Magnetic moments of SrCo3P (P4/nmm)

The starting structure is that of EuPt3P (P4/nmm), with Pt replaced by Co, and Eu replaced by Sr.

VASP relaxed the atoms and the lattice in PBE, with PBE PAW potentials (P, Co, Sr_sv), a 520 eV cutoff, Gaussian smearing of 0.1 eV and 5×5×3 k-points along the computed cell's own vectors. The spins are collinear and spin–orbit coupling is left out, so no moment has an orbital part. An atom's moment is the part within a sphere round it, so the atoms' moments needn't add up to the cell's. In a test, such moments on V to Ni lay typically 0.2 to 0.4 μB from measured ordered moments. In a test, a search of spin orders like the one below ended with antiparallel spins for three in four known antiferromagnets, and with parallel ones for seven in eight ferromagnets.

Computing times, on virtual CPUs of a shared server
Method | k-points | Work | Runs | Total CPU time
PBE (VASP) | 5×5×3 | 1 cell of 20 atoms, relaxed | 7 | 96 min
A total includes any relaxation, mostly from another method's geometry, and further runs for band edges, spin states, other properties or references, whose cells and meshes can differ.

The PBE formation energy is against the pure elements, each relaxed by the same method, and has no fitted corrections. In a test on known compounds, such values lay typically 0.05 eV per atom from measured enthalpies, and over 0.18 in one case of ten. It doesn't show whether the crystal is stable against other compounds.

Net spin moment of the 20-atom cell: PBE gives 0.00 μB
Formation energy: PBE gives −0.196 eV/atom
Volume: PBE gives 15.51 Å³ per atom

In PBE the state given has antiparallel spins that cancel, and no gap or one of under 0.1 eV. Its spins started with sizes of 2.5 μB on Co. The cell was doubled to hold this order. The crystal was first relaxed from a start with parallel spins, and two other patterns of signs were then tried at that geometry. The lower lay 8 meV per atom of Co below the first state, so it was relaxed in its turn and is the one given. The first had parallel spins, with a net moment of 13.12 μB for this cell. So small a difference leaves the true order open. The relaxation kept the symmetry of the atoms and their starting spins. Any distortions of under 0.02 Å were then averaged out.

The crystal is tetragonal (P4/nmm). Its 20-atom cell in extended XYZ format, in Å:
20
Lattice="5.6438 0 0 0 5.6438 0 0 0 9.7363" pbc="T T T"
P 0 2.822 3.597
P 2.822 0 1.271
P 0 2.822 8.465
P 2.822 0 6.139
Co 0 2.822 1.075
Co 2.822 0 3.793
Co 1.411 1.411 2.434
Co 1.411 4.233 2.434
Co 4.233 4.233 2.434
Co 4.233 1.411 2.434
Co 0 2.822 5.943
Co 2.822 0 8.661
Co 1.411 1.411 7.302
Co 1.411 4.233 7.302
Co 4.233 4.233 7.302
Co 4.233 1.411 7.302
Sr 0 0 0
Sr 2.822 2.822 0
Sr 0 0 4.868
Sr 2.822 2.822 4.868

Spin moments in μB, in the same order of atoms:
PBE: 0.00 0.00 0.00 0.00 1.45 1.45 1.11 1.11 1.11 1.11 −1.45 −1.45 −1.11 −1.11 −1.11 −1.11 0.00 0.00 0.00 0.00